Relaxed structures: CuZn3Sn2

Biaxial strain was applied to CuZn3Sn2 in the (100) plane. Positive strain is tensile. Indices refer to the conventional cell of the ordered crystal (Pmm2). The atoms and the rest of the lattice relaxed, so that the only stress is the imposed one.

CuZn3Sn2 (Pmm2), unstable to distortion according to a learned potential, relaxed in LDA (SIESTA):
{"group": "Pmm2", "cell": {"a": 2.852, "b": 6.213, "c": 6.1}, "sites": [["Cu", "1a", 0, 0, 0.4469], ["Sn", "2h", 0.5, 0.2638, 0.7405], ["Zn", "1a", 0, 0, 0.0566], ["Zn", "2h", 0.5, 0.3004, 0.2578]]}

CuZn3Sn2 (Pmm2), +0.5% biaxial strain in the (100) plane, relaxed in PBEsol (GPAW):
{"group": "Pmm2", "cell": {"a": 2.894, "b": 6.286, "c": 6.188}, "sites": [["Cu", "1a", 0, 0, 0.4497], ["Sn", "2h", 0.5, 0.2621, 0.7388], ["Zn", "1a", 0, 0, 0.0564], ["Zn", "2h", 0.5, 0.3026, 0.2582]]}

CuZn3Sn2 (Pmm2), +0.5% biaxial strain in the (100) plane, relaxed in LDA (SIESTA):
{"group": "Pmm2", "cell": {"a": 2.847, "b": 6.245, "c": 6.13}, "sites": [["Cu", "1a", 0, 0, 0.4461], ["Sn", "2h", 0.5, 0.2633, 0.7403], ["Zn", "1a", 0, 0, 0.057], ["Zn", "2h", 0.5, 0.3005, 0.2582]]}

CuZn3Sn2 (Pmm2), +1% biaxial strain in the (100) plane, relaxed in PBEsol (GPAW):
{"group": "Pmm2", "cell": {"a": 2.886, "b": 6.318, "c": 6.219}, "sites": [["Cu", "1a", 0, 0, 0.4489], ["Sn", "2h", 0.5, 0.2616, 0.7385], ["Zn", "1a", 0, 0, 0.0566], ["Zn", "2h", 0.5, 0.3029, 0.2587]]}

CuZn3Sn2 (Pmm2), +1% biaxial strain in the (100) plane, relaxed in LDA (SIESTA):
{"group": "Pmm2", "cell": {"a": 2.842, "b": 6.276, "c": 6.161}, "sites": [["Cu", "1a", 0, 0, 0.4454], ["Sn", "2h", 0.5, 0.2628, 0.74], ["Zn", "1a", 0, 0, 0.0574], ["Zn", "2h", 0.5, 0.3006, 0.2586]]}

CuZn3Sn2 (Pmm2), +1.5% biaxial strain in the (100) plane, relaxed in PBEsol (GPAW):
{"group": "Pmm2", "cell": {"a": 2.88, "b": 6.349, "c": 6.25}, "sites": [["Cu", "1a", 0, 0, 0.448], ["Sn", "2h", 0.5, 0.2611, 0.7382], ["Zn", "1a", 0, 0, 0.0569], ["Zn", "2h", 0.5, 0.3031, 0.2594]]}

CuZn3Sn2 (Pmm2), +1.5% biaxial strain in the (100) plane, relaxed in LDA (SIESTA):
{"group": "Pmm2", "cell": {"a": 2.837, "b": 6.308, "c": 6.191}, "sites": [["Cu", "1a", 0, 0, 0.4444], ["Sn", "2h", 0.5, 0.2622, 0.7397], ["Zn", "1a", 0, 0, 0.0577], ["Zn", "2h", 0.5, 0.3007, 0.2593]]}

CuZn3Sn2 (Pmm2), +1.5% biaxial strain in the (100) plane, other dimensions held, relaxed in PBEsol (GPAW):
{"group": "Pmm2", "cell": {"a": 2.903, "b": 6.349, "c": 6.25}, "sites": [["Cu", "1a", 0, 0, 0.4481], ["Sn", "2h", 0.5, 0.261, 0.738], ["Zn", "1a", 0, 0, 0.0569], ["Zn", "2h", 0.5, 0.3027, 0.2594]]}

CuZn3Sn2 (Pmm2), +1.5% biaxial strain in the (100) plane, other dimensions held, relaxed in LDA (SIESTA):
{"group": "Pmm2", "cell": {"a": 2.852, "b": 6.308, "c": 6.191}, "sites": [["Cu", "1a", 0, 0, 0.4445], ["Sn", "2h", 0.5, 0.2621, 0.7397], ["Zn", "1a", 0, 0, 0.0577], ["Zn", "2h", 0.5, 0.3003, 0.2592]]}
